Relaxed structures: GaAlN2

Biaxial strain was applied to GaAlN2 in the (0001) plane. Positive strain is tensile. The atoms and the rest of the lattice relaxed, so that the only stress is the imposed one.

GaAlN2 (P3m1), -0.8% biaxial strain in the (0001) plane, relaxed in PBE (VASP):
{"group": "P3m1", "cell": {"a": 3.146, "c": 5.162}, "sites": [["Al", "1a", 0, 0, 0.5007], ["Ga", "1c", "2/3", "1/3", 0.0029], ["N", "1a", 0, 0, 0.8698], ["N", "1c", "2/3", "1/3", 0.3866]]}

GaAlN2 (P3m1), -1.6% biaxial strain in the (0001) plane, relaxed in PBE (VASP):
{"group": "P3m1", "cell": {"a": 3.121, "c": 5.181}, "sites": [["Al", "1a", 0, 0, 0.5016], ["Ga", "1c", "2/3", "1/3", 0.004], ["N", "1a", 0, 0, 0.8687], ["N", "1c", "2/3", "1/3", 0.3857]]}

GaAlN2 (P3m1), -2.4% biaxial strain in the (0001) plane, relaxed in PBE (VASP):
{"group": "P3m1", "cell": {"a": 3.095, "c": 5.2}, "sites": [["Al", "1a", 0, 0, 0.5025], ["Ga", "1c", "2/3", "1/3", 0.0052], ["N", "1a", 0, 0, 0.8677], ["N", "1c", "2/3", "1/3", 0.3847]]}

GaAlN2 (P3m1), -2.4% biaxial strain in the (0001) plane, other dimensions held, relaxed in PBE (VASP):
{"group": "P3m1", "cell": {"a": 3.095, "c": 5.143}, "sites": [["Al", "1a", 0, 0, 0.5017], ["Ga", "1c", "2/3", "1/3", 0.0043], ["N", "1a", 0, 0, 0.8685], ["N", "1c", "2/3", "1/3", 0.3855]]}
